Relaxed structures: Si5C4Ge

In Si5C4Ge, one Si atom in 20 (4-fold site) was replaced by In or Sn. All runs used one cell of 40 atoms, in which the atoms and the lattice relaxed.

In substituting for Si (4-fold site) in Si5C4Ge (I-4), 1 in 20, relaxed in PBE:
{"group": "I-4", "cell": {"a": 10.367, "c": 9.322}, "sites": [["C", "8g", 0.0434, 0.1427, 0.1295], ["C", "8g", 0.0465, 0.6441, 0.3751], ["C", "8g", 0.0473, 0.1453, 0.6248], ["C", "8g", 0.0535, 0.6629, 0.8941], ["Ge", "8g", 0.2449, 0.7471, 0.6282], ["In", "2d", 0, 0.5, 0.75], ["Si", "2a", 0, 0, 0], ["Si", "2b", 0, 0, 0.5], ["Si", "2c", 0, 0.5, 0.25], ["Si", "8g", 0.0788, 0.8082, 0.7726], ["Si", "8g", 0.0803, 0.3011, 0.0252], ["Si", "8g", 0.0833, 0.8046, 0.27], ["Si", "8g", 0.0835, 0.3029, 0.5144]]}

Sn substituting for Si (4-fold site) in Si5C4Ge (I-4), 1 in 20, relaxed in PBE:
{"group": "I-4", "cell": {"a": 10.359, "c": 9.33}, "sites": [["C", "8g", 0.044, 0.1432, 0.1284], ["C", "8g", 0.0465, 0.6444, 0.3749], ["C", "8g", 0.047, 0.1447, 0.6251], ["C", "8g", 0.0525, 0.6591, 0.8918], ["Ge", "8g", 0.2455, 0.7469, 0.6283], ["Si", "2a", 0, 0, 0], ["Si", "2b", 0, 0, 0.5], ["Si", "2c", 0, 0.5, 0.25], ["Si", "8g", 0.0794, 0.8083, 0.7717], ["Si", "8g", 0.0811, 0.3021, 0.0248], ["Si", "8g", 0.0827, 0.8049, 0.2699], ["Si", "8g", 0.0839, 0.3015, 0.5133], ["Sn", "2d", 0, 0.5, 0.75]]}
